Relaxed structures: GaAlO3

In GaAlO3, a fraction x of the Ga atoms was replaced by In. Every composition used one cell of 10 atoms with 2 of these sites, and the atoms and the lattice relaxed.

GaAlO3 (R3), relaxed in PBEsol:
{"group": "R3", "cell": {"a": 4.943, "c": 13.507}, "sites": [["Al", "3a", 0, 0, 0.4967], ["Al", "3a", 0, 0, 0.6936], ["Ga", "3a", 0, 0, 0.005], ["Ga", "3a", 0, 0, 0.2964], ["O", "9b", 0.0165, 0.713, 0.591], ["O", "9b", 0.0258, 0.3585, 0.0784]]}

InGaAl2O6 (R3), relaxed in PBEsol:
{"group": "R3", "cell": {"a": 5.114, "c": 13.684}, "sites": [["Al", "3a", 0, 0, 0.3075], ["Al", "3a", 0, 0, 0.5032], ["Ga", "3a", 0, 0, 0.7019], ["In", "3a", 0, 0, 0.9947], ["O", "9b", 0.0073, 0.7173, 0.4105], ["O", "9b", 0.0479, 0.3564, 0.2538]]}

InAlO3 (R3), relaxed in PBEsol:
{"group": "R3", "cell": {"a": 5.251, "c": 13.631}, "sites": [["Al", "3a", 0, 0, 0.4957], ["Al", "3a", 0, 0, 0.6941], ["In", "3a", 0, 0, 0.0101], ["In", "3a", 0, 0, 0.2833], ["O", "9b", 0.0198, 0.3772, 0.0818], ["O", "9b", 0.0267, 0.7403, 0.5905]]}
